Computed properties of HgAuCu4Sb2S8 (Amm2)

This crystal was built from AuCu2SbS4 (I-42m) by replacing 50% of the Au by Hg in an ordered pattern.

VASP relaxed the cell in r2SCAN, with PBE PAW potentials (S, Cu, Sb, Au, Hg), a 500 eV cutoff, Gaussian smearing of 0.1 eV. That geometry also served for the hybrid HSE06 (VASP). A copy was also relaxed with the machine-learned potential PET-OMat-S.

Computing times, on virtual CPUs of a shared Intel Xeon server
Method | k-points | One run
r2SCAN (VASP) | 5×5×4 | not given
r2SCAN (GPAW) | 5×5×4 | 23 min on 8 CPUs
TM (VASP) | 5×5×4 | not given
HSE06 (VASP) | 6×6×4 | not given
PET-OMat-S | n/a | under 1 s on 1 CPU
One run is the wall time to compute the 16-atom cell from scratch, at fixed geometry with those k-points, plus any analysis of its bands, orbitals and charges, which differs between methods. HSE06 (VASP) takes its exact exchange from every second k-point along each axis.

The formation energy's elemental references include the S8 molecule. HSE06 tends to make a metal's bands too wide and its moments too large, so a GGA is often nearer to measurement. The density of states is a broadened average over interpolated bands, and can be 20% or more from the value at the Fermi level itself.

Method | Formation energy (eV/atom) | Volume per atom (Å³) | Density of states within 0.4 eV of E_F (states/eV per atom)
r2SCAN | −0.205 | 21.31 | 0.31
HSE06 | n/a | n/a | 0.24
PET-OMat-S | −0.142 | 21.79 | n/a

It has no band gap in r2SCAN, and the states at the Fermi level are mainly S p and Cu d. It has none in HSE06 either.

At 0 K, PET-OMat-S finds a vibration that is very soft or unstable. Its r2SCAN energy of mixing from AuCu2SbS4 and HgCu2SbS4 in the I-42m structure is +5 meV/atom.

data_HgAuCu4Sb2S8
_symmetry_space_group_name_H-M 'Amm2'
_symmetry_Int_Tables_number 38
_cell_length_a 7.862
_cell_length_b 7.883
_cell_length_c 11.003
_cell_angle_alpha 90
_cell_angle_beta 90
_cell_angle_gamma 90
loop_
_atom_site_label
_atom_site_fract_x
_atom_site_fract_y
_atom_site_fract_z
S1 0 0.2599 0.1443
S2 0.5 0.2563 0.1403
S3 0.2573 0 0.8585
S4 0.2524 0 0.3564
Cu1 0.2535 0.2493 0.2499
Sb1 0 0 0.4928
Sb2 0.5 0 0.0078
Hg1 0 0 0.003
Au1 0.5 0 0.4977